Relaxed structures: Ga2AlP3

Films of Ga2AlP3 with (11-20) faces were cut to different thicknesses. Each has the bulk's composition, and bare surfaces. Indices refer to the conventional cell of the ordered crystal (P3m1). On the cubic axes of the simpler crystal in which Al and Ga aren't told apart, (11-20) is of the type {110}. The in-plane lattice was held at the bulk's, and all atoms relaxed.

The (11-20) surface of Ga2AlP3 (P3m1), 3.9 Å film, relaxed in PBE (VASP):
12
Lattice="9.5326 0 0 0 6.7431 0 0 0 14.9466" pbc="T T F"
P 0.913 1.287 6.302
P 7.268 3.537 6.306
P 4.101 5.809 6.31
Ga 3.061 0.976 7.193
Ga 9.411 3.193 7.194
Al 6.228 5.427 7.221
Al 6.228 2.055 7.725
Ga 3.061 4.348 7.754
Ga 9.411 6.565 7.753
P 7.268 0.166 8.64
P 4.101 2.437 8.636
P 0.913 4.659 8.645

The (11-20) surface of Ga2AlP3 (P3m1), 5.8 Å film, relaxed in PBE (VASP):
18
Lattice="9.5326 0 0 0 6.7431 0 0 0 16.8932" pbc="T T F"
P 0.788 1.119 6.29
P 7.142 3.369 6.313
P 3.974 5.613 6.291
Ga 3.063 0.957 6.837
Ga 9.414 3.207 6.851
Al 6.234 5.45 6.869
Ga 0.132 0.185 8.447
P 7.247 0.161 8.447
P 4.085 2.395 8.447
Al 6.485 2.446 8.447
P 0.911 4.651 8.447
Ga 3.321 4.679 8.447
Ga 9.414 3.207 10.042
Al 6.234 5.45 10.024
Ga 3.063 0.957 10.056
P 0.788 1.119 10.603
P 7.142 3.369 10.58
P 3.974 5.613 10.602

The (11-20) surface of Ga2AlP3 (P3m1), 7.8 Å film, relaxed in PBE (VASP):
24
Lattice="9.5326 0 0 0 6.7431 0 0 0 18.8397" pbc="T T F"
P 0.785 1.114 6.284
P 7.146 3.371 6.293
P 3.967 5.61 6.286
Ga 3.031 0.915 6.937
Ga 9.387 3.162 6.947
Al 6.197 5.4 6.971
Ga 0.076 0.109 8.337
Al 6.44 2.369 8.324
Ga 3.259 4.603 8.334
P 7.213 0.111 8.499
P 4.055 2.351 8.486
P 0.873 4.601 8.492
P 0.873 1.23 10.348
P 7.213 3.482 10.34
P 4.055 5.722 10.354
Ga 3.259 1.232 10.506
Ga 0.076 3.481 10.503
Al 6.44 5.74 10.516
Al 6.197 2.028 11.868
Ga 3.031 4.287 11.903
Ga 9.387 6.534 11.893
P 7.146 -0.001 12.546
P 3.967 2.239 12.554
P 0.785 4.485 12.556
